Relaxed structures: V4CdO10

A uniaxial stress strained V4CdO10 along [001]. Positive strain is tensile. Indices refer to the conventional cell of the ordered crystal (Amm2). The atoms and the rest of the lattice relaxed, so that the only stress is the imposed one.

V4CdO10 (Amm2), spin-polarized, relaxed in r2SCAN:
{"group": "Amm2", "cell": {"a": 11.308, "b": 3.605, "c": 10.83}, "sites": [["Cd", "2a", 0, 0, 0.004], ["O", "2a", 0, 0, 0.3857], ["O", "2b", 0.5, 0, 0.8365], ["O", "4c", 0.1296, 0, 0.1556], ["O", "4c", 0.1764, 0, 0.8617], ["O", "4c", 0.3208, 0, 0.3462], ["O", "4c", 0.365, 0, 0.038], ["V", "4c", 0.1547, 0, 0.3032], ["V", "4c", 0.3527, 0, 0.8941]]}

V4CdO10 (Amm2), spin-polarized, relaxed in PBEsol:
{"group": "Amm2", "cell": {"a": 11.284, "b": 3.604, "c": 10.858}, "sites": [["Cd", "2a", 0, 0, 0.0065], ["O", "2a", 0, 0, 0.3895], ["O", "2b", 0.5, 0, 0.8397], ["O", "4c", 0.1279, 0, 0.1583], ["O", "4c", 0.1723, 0, 0.8578], ["O", "4c", 0.3184, 0, 0.3431], ["O", "4c", 0.3611, 0, 0.037], ["V", "4c", 0.1542, 0, 0.3053], ["V", "4c", 0.3516, 0, 0.8927]]}

V4CdO10 (Amm2), -0.75% uniaxial strain along [001], spin-polarized, relaxed in r2SCAN:
{"group": "Amm2", "cell": {"a": 11.323, "b": 3.607, "c": 10.748}, "sites": [["Cd", "2a", 0, 0, 0.0033], ["O", "2a", 0, 0, 0.3846], ["O", "2b", 0.5, 0, 0.8363], ["O", "4c", 0.1304, 0, 0.1544], ["O", "4c", 0.1768, 0, 0.8617], ["O", "4c", 0.3211, 0, 0.3466], ["O", "4c", 0.3656, 0, 0.0395], ["V", "4c", 0.1552, 0, 0.3031], ["V", "4c", 0.3529, 0, 0.8945]]}

V4CdO10 (Amm2), -0.75% uniaxial strain along [001], spin-polarized, relaxed in PBEsol:
{"group": "Amm2", "cell": {"a": 11.299, "b": 3.606, "c": 10.776}, "sites": [["Cd", "2a", 0, 0, 0.0057], ["O", "2a", 0, 0, 0.3883], ["O", "2b", 0.5, 0, 0.8394], ["O", "4c", 0.1287, 0, 0.1571], ["O", "4c", 0.1727, 0, 0.8578], ["O", "4c", 0.3186, 0, 0.3436], ["O", "4c", 0.3618, 0, 0.0385], ["V", "4c", 0.1548, 0, 0.3051], ["V", "4c", 0.3519, 0, 0.8931]]}

V4CdO10 (Amm2), +0.75% uniaxial strain along [001], spin-polarized, relaxed in r2SCAN:
{"group": "Amm2", "cell": {"a": 11.293, "b": 3.603, "c": 10.91}, "sites": [["Cd", "2a", 0, 0, 0.0048], ["O", "2a", 0, 0, 0.3867], ["O", "2b", 0.5, 0, 0.8368], ["O", "4c", 0.1288, 0, 0.1568], ["O", "4c", 0.176, 0, 0.8616], ["O", "4c", 0.3206, 0, 0.3459], ["O", "4c", 0.3644, 0, 0.0366], ["V", "4c", 0.1542, 0, 0.3033], ["V", "4c", 0.3524, 0, 0.8937]]}

V4CdO10 (Amm2), +0.75% uniaxial strain along [001], spin-polarized, relaxed in PBEsol:
{"group": "Amm2", "cell": {"a": 11.266, "b": 3.602, "c": 10.939}, "sites": [["Cd", "2a", 0, 0, 0.0072], ["O", "2a", 0, 0, 0.3905], ["O", "2b", 0.5, 0, 0.8399], ["O", "4c", 0.1271, 0, 0.1595], ["O", "4c", 0.1718, 0, 0.8576], ["O", "4c", 0.3182, 0, 0.3429], ["O", "4c", 0.3605, 0, 0.0356], ["V", "4c", 0.1537, 0, 0.3053], ["V", "4c", 0.3513, 0, 0.8923]]}

V4CdO10 (Amm2), +1.5% uniaxial strain along [001], spin-polarized, relaxed in r2SCAN:
{"group": "Amm2", "cell": {"a": 11.279, "b": 3.6, "c": 10.992}, "sites": [["Cd", "2a", 0, 0, 0.0055], ["O", "2a", 0, 0, 0.3877], ["O", "2b", 0.5, 0, 0.837], ["O", "4c", 0.128, 0, 0.158], ["O", "4c", 0.1755, 0, 0.8615], ["O", "4c", 0.3204, 0, 0.3455], ["O", "4c", 0.3639, 0, 0.0352], ["V", "4c", 0.1536, 0, 0.3034], ["V", "4c", 0.3521, 0, 0.8933]]}

V4CdO10 (Amm2), +1.5% uniaxial strain along [001], spin-polarized, relaxed in PBEsol:
{"group": "Amm2", "cell": {"a": 11.251, "b": 3.601, "c": 11.02}, "sites": [["Cd", "2a", 0, 0, 0.008], ["O", "2a", 0, 0, 0.3916], ["O", "2b", 0.5, 0, 0.8402], ["O", "4c", 0.1264, 0, 0.1607], ["O", "4c", 0.1714, 0, 0.8575], ["O", "4c", 0.3179, 0, 0.3425], ["O", "4c", 0.3599, 0, 0.0341], ["V", "4c", 0.1532, 0, 0.3055], ["V", "4c", 0.351, 0, 0.8919]]}

V4CdO10 (Amm2), +1.5% uniaxial strain along [001], other dimensions held, spin-polarized, relaxed in r2SCAN:
{"group": "Amm2", "cell": {"a": 11.308, "b": 3.605, "c": 10.992}, "sites": [["Cd", "2a", 0, 0, 0.0056], ["O", "2a", 0, 0, 0.388], ["O", "2b", 0.5, 0, 0.8371], ["O", "4c", 0.1277, 0, 0.1584], ["O", "4c", 0.1757, 0, 0.8615], ["O", "4c", 0.3202, 0, 0.3452], ["O", "4c", 0.3638, 0, 0.0347], ["V", "4c", 0.1536, 0, 0.3038], ["V", "4c", 0.3522, 0, 0.8929]]}

V4CdO10 (Amm2), +1.5% uniaxial strain along [001], other dimensions held, spin-polarized, relaxed in PBEsol:
{"group": "Amm2", "cell": {"a": 11.284, "b": 3.604, "c": 11.02}, "sites": [["Cd", "2a", 0, 0, 0.0082], ["O", "2a", 0, 0, 0.3919], ["O", "2b", 0.5, 0, 0.8401], ["O", "4c", 0.126, 0, 0.1612], ["O", "4c", 0.1715, 0, 0.8576], ["O", "4c", 0.3177, 0, 0.3421], ["O", "4c", 0.3598, 0, 0.0336], ["V", "4c", 0.1532, 0, 0.3059], ["V", "4c", 0.3511, 0, 0.8914]]}
